Relaxed structures: WMo2

Biaxial strain was applied to WMo2 in the (001) plane. Positive strain is tensile. Indices refer to the conventional cell of the ordered crystal (C2/m). On the cubic axes of the simpler crystal in which Mo and W aren't told apart, (001) is of the type {110}. The atoms and the rest of the lattice relaxed, so that the only stress is the imposed one.

WMo2 (C2/m), -2% biaxial strain in the (001) plane, relaxed in PBEsol (GPAW):
{"group": "C2/m", "cell": {"a": 9.223, "b": 4.351, "c": 5.46, "beta": 124.22}, "sites": [["Mo", "2a", 0, 0, 0], ["Mo", "2c", 0, 0, 0.5], ["Mo", "4i", 0.1669, 0.5, 0.0009], ["W", "4i", 0.1662, 0.5, 0.5001]]}

WMo2 (C2/m), -1% biaxial strain in the (001) plane, relaxed in PBEsol (GPAW):
{"group": "C2/m", "cell": {"a": 9.317, "b": 4.395, "c": 5.442, "beta": 124.7}, "sites": [["Mo", "2a", 0, 0, 0], ["Mo", "2c", 0, 0, 0.5], ["Mo", "4i", 0.1668, 0.5, 0.0008], ["W", "4i", 0.1663, 0.5, 0.5001]]}

WMo2 (C2/m), +1% biaxial strain in the (001) plane, relaxed in PBEsol (GPAW):
{"group": "C2/m", "cell": {"a": 9.349, "b": 4.484, "c": 5.419, "beta": 124.41}, "sites": [["Mo", "2a", 0, 0, 0], ["Mo", "2c", 0, 0, 0.5], ["Mo", "4i", 0.1668, 0.5, 0.3327], ["W", "4i", 0.1664, 0.5, 0.8325]]}

WMo2 (C2/m), +2% biaxial strain in the (001) plane, relaxed in PBEsol (GPAW):
{"group": "C2/m", "cell": {"a": 9.288, "b": 4.529, "c": 5.41, "beta": 123.59}, "sites": [["Mo", "2a", 0, 0, 0], ["Mo", "2c", 0, 0, 0.5], ["Mo", "4i", 0.1668, 0.5, 0.3327], ["W", "4i", 0.1664, 0.5, 0.8326]]}

WMo2 (C2/m), +2% biaxial strain in the (001) plane, other dimensions held, relaxed in PBEsol (GPAW):
{"group": "C2/m", "cell": {"a": 9.433, "b": 4.529, "c": 5.466, "beta": 124.34}, "sites": [["Mo", "2a", 0, 0, 0], ["Mo", "2c", 0, 0, 0.5], ["Mo", "4i", 0.1667, 0.5, 0.3327], ["W", "4i", 0.1665, 0.5, 0.8327]]}
